Crystal record: RhAgCuIn (Pmmm)

RhAgCuIn was modelled from PtAgCuAl (Pmmm; itself made from Pt2CuAl by substitution) by replacing Al by In, then replacing Pt by Rh.

Method
PBEsol: plane-wave DFT (GPAW), gave the structure
SevenNet-0: machine-learned potential, relaxed for itself

Computing times, on virtual CPUs of a shared Intel Xeon server
Method | k-points | One run
PBEsol (GPAW) | 10×10×10 | 93 s on 4 CPUs
LAK (VASP) | 10×10×10 | not given
SevenNet-0 | n/a | under 1 s on 1 CPU
One run is the wall time to compute the 4-atom cell from scratch, at fixed geometry with those k-points, plus any analysis of its bands, orbitals and charges, which differs between methods.

The Fermi velocity is from interpolated bands, which at times puts it 10 to 20% too low. The density of states is a broadened average over interpolated bands, and can be 20% or more from the value at the Fermi level itself.

Structure
data_RhAgCuIn
_symmetry_space_group_name_H-M 'Pmmm'
_symmetry_Int_Tables_number 47
_cell_length_a 3.821
_cell_length_b 3.851
_cell_length_c 4.162
_cell_angle_alpha 90
_cell_angle_beta 90
_cell_angle_gamma 90
loop_
_atom_site_label
_atom_site_fract_x
_atom_site_fract_y
_atom_site_fract_z
In1 0 0 0
Cu1 0 0.5 0.5
Ag1 0.5 0 0.5
Rh1 0.5 0.5 0

Stability
At 0 K, local-orbital vdW-DF-cx in the program SIESTA finds no imaginary vibration at the zone centre.

Properties
Property | PBEsol | SevenNet-0
Formation energy (eV/atom) | −0.138 | −0.093
Volume per atom (Å³) | 15.31 | 16.22
Bulk modulus (GPa) | n/a | 125
Density of states at E_F (states/eV per atom) | 0.23 | n/a
Highest phonon at Γ (cm⁻¹) | n/a | 187
Mean Fermi velocity (10⁵ m/s) | 6.9 | n/a

It has no band gap in PBEsol.